Relaxed structures: Y3CuGeS7

In Y3CuGeS7, one S atom in 28 (site 2 of 3) was replaced by Cl or Se. All runs used one cell of 48 atoms, in which the atoms and the lattice relaxed.

Y3CuGeS7 (P63), relaxed in HSE06:
{"group": "P6_3", "cell": {"a": 9.842, "c": 5.812}, "sites": [["Cu", "2a", 0, 0, 0.0649], ["Ge", "2b", "1/3", "2/3", 0.9163], ["S", "2b", "1/3", "2/3", 0.2925], ["S", "6c", 0.0994, 0.5785, 0.7557], ["S", "6c", 0.1008, 0.2599, 0.04], ["Y", "6c", 0.1344, 0.3579, 0.4981]]}

Y3CuGeS7 (P63), relaxed in PBEsol:
{"group": "P6_3", "cell": {"a": 9.772, "c": 5.682}, "sites": [["Cu", "2a", 0, 0, 0.4555], ["Ge", "2b", "1/3", "2/3", 0.5768], ["S", "2b", "1/3", "2/3", 0.1924], ["S", "6c", 0.0963, 0.5174, 0.7402], ["S", "6c", 0.0968, 0.8378, 0.471], ["Y", "6c", 0.1307, 0.7738, 0.9956]]}

Y3CuGeS7 (P63), relaxed in r2SCAN:
{"group": "P6_3", "cell": {"a": 9.844, "c": 5.855}, "sites": [["Cu", "2a", 0, 0, 0.4361], ["Ge", "2b", "1/3", "2/3", 0.5848], ["S", "2b", "1/3", "2/3", 0.2104], ["S", "6c", 0.0988, 0.5217, 0.744], ["S", "6c", 0.1012, 0.8431, 0.4572], ["Y", "6c", 0.1358, 0.7776, 0.0033]]}

Y3CuGeS7 (P63), relaxed in r2SCAN+D3(BJ)-ATM:
{"group": "P6_3", "cell": {"a": 9.818, "c": 5.793}, "sites": [["Cu", "2a", 0, 0, 0.0581], ["Ge", "2b", "1/3", "2/3", 0.4172], ["S", "2b", "1/3", "2/3", 0.7939], ["S", "6c", 0.0981, 0.5773, 0.2579], ["S", "6c", 0.1001, 0.2585, 0.5382], ["Y", "6c", 0.1347, 0.3581, 0.9991]]}

Cl substituting for S (site 2 of 3) in Y3CuGeS7 (P63), 1 in 28, spin-polarized, relaxed in HSE06:
48
Lattice="9.78 -0.0211 0.0005 -4.9082 8.5111 0.0402 0.0007 0.0532 11.8343" pbc="T T T"
Y -2.441 6.614 0.098
Y 2.044 7.261 0.056
Ge 4.881 2.824 0.55
S 0.005 5.54 1.132
S 5.12 0.829 1.503
S 3.02 3.628 1.454
S 6.479 4.045 1.496
S 0.217 2.2 2.628
Cu 4.879 8.461 2.561
S 2.814 7.594 2.719
S -3.056 7.205 2.771
Y 2.774 1.28 3.011
Y 7.331 1.863 3.025
Y 4.472 5.44 3.035
Ge 0.025 5.597 3.377
S 4.883 2.866 4.251
S 1.873 4.857 4.45
S -1.59 4.446 4.466
Cl -0.241 7.961 4.673
Cu 9.768 0.014 5.46
S 2.011 0.939 5.648
S 7.971 1.319 5.656
S 4.622 6.307 5.671
Y 0.383 3.1 5.994
Y -2.499 6.663 5.971
Y 2.082 7.316 6.024
Ge 4.881 2.87 6.455
S -0.022 5.72 7.188
S 3.034 3.644 7.412
S 6.478 4.097 7.392
S 5.16 0.906 7.452
Cu 0.004 0.054 8.417
S 0.249 2.265 8.638
S -3.117 7.232 8.598
S 2.843 7.638 8.634
Y 2.838 1.217 8.937
Y 7.335 1.912 8.94
Y 4.494 5.477 8.954
Ge -0.018 5.722 9.393
S 4.887 2.872 10.186
S -1.633 4.498 10.304
S 1.852 4.929 10.298
S -0.274 7.707 10.358
Cu 4.87 8.52 11.428
S 2.045 0.911 11.562
S 7.971 1.322 11.55
S 4.639 6.309 11.601
Y 0.371 3.062 11.79

Cl substituting for S (site 2 of 3) in Y3CuGeS7 (P63), 1 in 28, spin-polarized, relaxed in PBEsol:
48
Lattice="9.7587 -0.0185 -0.0022 -4.8953 8.4922 0.0277 -0.0025 0.0359 11.3893" pbc="T T T"
Ge 4.874 2.82 0.461
S 0.001 5.577 1.012
S 5.157 0.806 1.386
S 2.981 3.591 1.357
S 6.467 4.081 1.386
Cu 4.869 8.454 2.638
S 0.286 2.184 2.657
S -3.105 7.137 2.739
S 2.796 7.641 2.717
Y 2.805 1.2 2.838
Y 7.36 1.902 2.841
Y 4.409 5.446 2.842
Ge 0.024 5.584 3.24
S 4.877 2.859 3.956
S 1.926 4.845 4.239
S -1.603 4.365 4.26
Cl -0.295 7.981 4.366
S 2.026 0.841 5.543
S 7.997 1.352 5.531
Cu 4.846 8.487 5.469
S 4.548 6.291 5.555
Y 0.448 3.046 5.683
Y -2.541 6.578 5.679
Y 2.044 7.36 5.702
Ge 4.871 2.842 6.148
S -0.022 5.693 6.774
S 5.191 0.855 7.115
S 2.99 3.586 7.089
S 6.458 4.11 7.076
Cu 0.001 0.03 8.282
S 0.309 2.225 8.388
S -3.157 7.146 8.385
S 2.813 7.673 8.386
Y 2.843 1.136 8.53
Y 7.369 1.933 8.535
Y 4.41 5.468 8.54
Ge -0.016 5.704 8.972
S 4.875 2.852 9.666
S -1.611 4.431 9.881
S 1.877 4.937 9.876
S -0.313 7.703 9.921
S 2.052 0.847 11.226
S 8.003 1.37 11.217
Cu 4.858 8.501 11.165
Y 0.441 3.047 11.321
S 4.554 6.309 11.254
Y -2.493 6.601 11.39
Y 2.014 7.37 11.382

Cl substituting for S (site 2 of 3) in Y3CuGeS7 (P63), 1 in 28, spin-polarized, relaxed in r2SCAN:
48
Lattice="9.7914 -0.0198 -0.0001 -4.9128 8.521 0.0418 0 0.0549 11.883" pbc="T T T"
Y -2.441 6.627 0.098
Y 2.048 7.266 0.063
Ge 4.888 2.825 0.556
S 0.006 5.547 1.149
S 5.12 0.823 1.506
S 3.026 3.637 1.457
S 6.496 4.045 1.496
S 0.212 2.185 2.632
Cu 4.887 8.474 2.598
S 2.838 7.608 2.725
S -3.072 7.227 2.775
Y 2.779 1.285 3.029
Y 7.336 1.861 3.041
Y 4.486 5.447 3.048
Ge 0.024 5.603 3.394
S 4.89 2.874 4.277
S -1.599 4.456 4.481
S 1.875 4.857 4.464
Cl -0.237 7.979 4.683
Cu 9.779 0.016 5.503
S 1.996 0.938 5.663
S 7.992 1.31 5.667
S 4.635 6.334 5.685
Y 0.377 3.107 6.02
Y -2.497 6.677 5.997
Y 2.086 7.324 6.047
Ge 4.887 2.876 6.485
S -0.021 5.731 7.226
S 3.037 3.658 7.438
S 6.493 4.1 7.419
S 5.159 0.904 7.476
Cu 0.003 0.054 8.474
S -3.133 7.256 8.627
S 0.241 2.251 8.664
S 2.865 7.653 8.658
Y 2.838 1.225 8.976
Y 7.339 1.91 8.979
Y 4.504 5.485 8.993
Ge -0.018 5.732 9.434
S 4.892 2.875 10.237
S -1.641 4.509 10.343
S 1.854 4.931 10.337
S -0.267 7.723 10.397
Cu 4.876 8.533 11.5
S 2.028 0.91 11.601
S 7.992 1.313 11.589
S 4.65 6.337 11.641
Y 0.366 3.069 11.843

Cl substituting for S (site 2 of 3) in Y3CuGeS7 (P63), 1 in 28, spin-polarized, relaxed in r2SCAN+D3(BJ)-ATM:
48
Lattice="9.7797 -0.0199 -0.0021 -4.907 8.5174 0.0402 -0.0024 0.0522 11.6877" pbc="T T T"
Y 2.035 7.294 0.043
Y -2.455 6.609 0.069
Ge 4.883 2.823 0.523
S 0.005 5.555 1.116
S 3.014 3.621 1.415
S 6.485 4.054 1.448
S 5.129 0.819 1.456
S 0.237 2.183 2.638
Cu 4.881 8.471 2.612
S 2.822 7.624 2.726
S -3.08 7.201 2.766
Y 2.794 1.257 2.962
Y 7.342 1.876 2.963
Y 4.46 5.449 2.967
Ge 0.023 5.593 3.339
S 4.886 2.878 4.165
S -1.601 4.429 4.387
S 1.886 4.852 4.37
Cl -0.257 8.01 4.558
Cu 9.765 0.01 5.473
S 2.004 0.91 5.619
S 7.993 1.327 5.611
S 4.604 6.326 5.63
Y 0.397 3.091 5.894
Y -2.51 6.652 5.868
Y 2.067 7.343 5.907
Ge 4.881 2.871 6.359
S -0.023 5.728 7.06
S 5.166 0.896 7.333
S 3.023 3.642 7.298
S 6.48 4.106 7.28
Cu 0.002 0.049 8.39
S -3.141 7.227 8.528
S 2.846 7.668 8.545
S 0.262 2.247 8.556
Y 2.839 1.199 8.799
Y 7.344 1.921 8.806
Y 4.471 5.486 8.817
Ge -0.019 5.73 9.258
S 4.884 2.874 10.024
S -1.631 4.495 10.16
S 1.856 4.94 10.154
S -0.28 7.721 10.21
S 2.035 0.89 11.449
S 7.992 1.335 11.439
Cu 4.867 8.53 11.363
S 4.616 6.335 11.49
Y 0.393 3.066 11.637

Se substituting for S (site 2 of 3) in Y3CuGeS7 (P63), 1 in 28, relaxed in HSE06:
48
Lattice="9.838 -0.0097 0.0014 -4.9274 8.5073 0.0029 0.0015 0.005 11.7331" pbc="T T T"
Y 0.401 3.04 0.011
Y -2.487 6.617 0.035
Y 2.06 7.326 0.022
Ge 4.92 2.838 0.498
S -0.001 5.638 1.222
S 5.175 0.845 1.436
S 3.053 3.608 1.431
S 6.513 4.059 1.45
Cu 9.836 -0.009 2.501
S 0.241 2.219 2.658
S -3.141 7.175 2.668
S 2.861 7.616 2.658
Y 2.821 1.198 2.937
Y 7.381 1.863 2.975
Y 4.501 5.455 2.952
Ge 0.011 5.632 3.414
S 4.913 2.843 4.176
S -1.595 4.435 4.379
S 1.871 4.886 4.378
Se -0.252 7.745 4.382
Cu 0.002 0.002 5.445
S 2.041 0.89 5.608
S 8.05 1.32 5.623
S 4.648 6.282 5.607
Y 0.41 3.051 5.906
Y -2.505 6.611 5.919
Y 2.107 7.308 5.947
Ge 4.913 2.835 6.369
S -0.004 5.673 7.111
S 5.191 0.848 7.329
S 3.055 3.605 7.315
S 6.509 4.069 7.311
Cu 0.004 0.006 8.393
S 0.269 2.22 8.55
S -3.138 7.175 8.554
S 2.864 7.624 8.571
Y 2.856 1.172 8.834
Y 7.403 1.887 8.83
Y 4.506 5.447 8.846
Ge -0.006 5.669 9.3
S 4.924 2.837 10.038
S -1.606 4.442 10.238
S 1.859 4.903 10.238
S -0.28 7.661 10.247
Cu 4.911 8.498 11.323
S 2.054 0.879 11.476
S 8.046 1.327 11.467
S 4.652 6.281 11.481

Se substituting for S (site 2 of 3) in Y3CuGeS7 (P63), 1 in 28, relaxed in PBEsol:
48
Lattice="9.7927 -0.0099 0.0061 -4.905 8.463 -0.0055 0.0072 -0.0034 11.4056" pbc="T T T"
Ge 4.897 2.822 0.439
S -0.004 5.612 1.087
S 5.178 0.817 1.369
S 3.005 3.58 1.353
S 6.488 4.07 1.379
Cu 9.792 -0.009 2.581
S 0.287 2.196 2.662
S -3.156 7.107 2.669
S 2.838 7.621 2.664
Y 2.816 1.154 2.801
Y 7.383 1.884 2.841
Y 4.439 5.437 2.824
Ge 0.014 5.598 3.274
S 4.89 2.82 3.958
S -1.593 4.372 4.226
S 1.899 4.869 4.225
Se -0.28 7.73 4.226
Cu -4.899 8.458 5.432
S 2.052 0.829 5.529
S 8.05 1.345 5.54
S 4.59 6.253 5.529
Y 0.456 3.017 5.69
Y -2.523 6.54 5.7
Y 2.09 7.313 5.731
Ge 4.894 2.812 6.147
S -0.003 5.638 6.809
S 5.201 0.813 7.094
S 3.009 3.563 7.08
S 6.489 4.068 7.077
Cu 0.008 -0.002 8.297
S 0.318 2.19 8.386
S -3.154 7.095 8.384
S 2.842 7.623 8.401
Y 2.857 1.113 8.538
Y 7.407 1.9 8.541
Y 4.445 5.425 8.545
Ge -0.001 5.633 8.995
S 4.904 2.815 9.66
S -1.597 4.376 9.92
S 1.889 4.885 9.918
S -0.298 7.638 9.928
Cu 4.892 8.448 11.144
S 2.06 0.821 11.23
S 8.048 1.348 11.233
S 4.587 6.254 11.232
Y 0.453 3.012 11.37
Y -2.504 6.55 11.386
Y 2.044 7.33 11.384

Se substituting for S (site 2 of 3) in Y3CuGeS7 (P63), 1 in 28, relaxed in r2SCAN:
48
Lattice="9.8528 -0.0098 0.0054 -4.9349 8.5198 -0.0025 0.0062 0.0003 11.787" pbc="T T T"
Y 0.401 3.045 0.012
Y -2.492 6.627 0.034
Y 2.064 7.339 0.022
Ge 4.927 2.84 0.506
S -0.001 5.649 1.233
S 5.181 0.843 1.442
S 3.057 3.618 1.43
S 6.529 4.059 1.451
Cu 9.853 -0.01 2.532
S 0.24 2.203 2.661
S -3.157 7.199 2.672
S 2.886 7.634 2.659
Y 2.825 1.201 2.951
Y 7.396 1.865 2.993
Y 4.509 5.462 2.967
Ge 0.013 5.634 3.428
S 4.923 2.846 4.203
S -1.599 4.44 4.395
S 1.874 4.883 4.39
Se -0.25 7.758 4.39
Cu 0.004 -0.001 5.487
S 2.03 0.881 5.624
S 8.078 1.308 5.644
S 4.663 6.308 5.624
Y 0.414 3.052 5.935
Y -2.507 6.618 5.944
Y 2.112 7.316 5.974
Ge 4.924 2.838 6.401
S -0.003 5.678 7.152
S 3.061 3.61 7.344
S 6.526 4.068 7.339
S 5.198 0.846 7.358
Cu 0.006 0.002 8.451
S 0.27 2.202 8.584
S -3.155 7.194 8.581
S 2.888 7.638 8.602
Y 2.864 1.17 8.879
Y 7.417 1.886 8.875
Y 4.516 5.452 8.887
Ge -0.003 5.674 9.346
S 4.933 2.838 10.098
S -1.607 4.446 10.279
S 1.864 4.903 10.28
S -0.27 7.672 10.288
Cu 4.923 8.507 11.392
S 2.045 0.87 11.524
S 8.078 1.313 11.515
S 4.666 6.305 11.525

Se substituting for S (site 2 of 3) in Y3CuGeS7 (P63), 1 in 28, relaxed in r2SCAN+D3(BJ)-ATM:
48
Lattice="9.829 -0.0099 0.0041 -4.9231 8.4991 -0.0013 0.0047 0.0011 11.6571" pbc="T T T"
Y -2.491 6.606 0.018
Y 2.055 7.328 0.009
Ge 4.914 2.834 0.491
S -0.003 5.636 1.2
S 5.171 0.835 1.41
S 3.043 3.61 1.402
S 6.514 4.056 1.422
Cu 0 0.001 2.537
S 0.251 2.201 2.659
S -3.152 7.17 2.668
S 2.87 7.623 2.658
Y 2.822 1.191 2.903
Y 7.382 1.867 2.941
Y 4.49 5.45 2.92
Ge 0.011 5.621 3.388
S 4.91 2.839 4.134
S -1.602 4.423 4.336
S 1.877 4.873 4.332
Se -0.256 7.747 4.334
Cu -4.919 8.498 5.461
S 2.035 0.868 5.589
S 8.06 1.317 5.603
S 4.641 6.288 5.589
Y 0.419 3.042 5.853
Y -2.506 6.595 5.864
Y 2.103 7.307 5.894
Ge 4.912 2.832 6.325
S -0.005 5.663 7.047
S 6.513 4.063 7.248
S 5.188 0.839 7.265
S 3.046 3.601 7.251
Cu 0.006 0.002 8.39
S 0.279 2.2 8.513
S -3.151 7.164 8.513
S 2.872 7.629 8.532
Y 2.857 1.16 8.763
Y 7.404 1.888 8.762
Y 4.495 5.441 8.773
Ge -0.003 5.66 9.235
S 4.92 2.831 9.959
S -1.607 4.431 10.153
S 1.867 4.891 10.154
S -0.274 7.658 10.162
Cu 4.909 8.487 11.301
S 2.045 0.86 11.421
S 8.06 1.322 11.416
S 4.641 6.288 11.423
Y 0.415 3.039 11.655
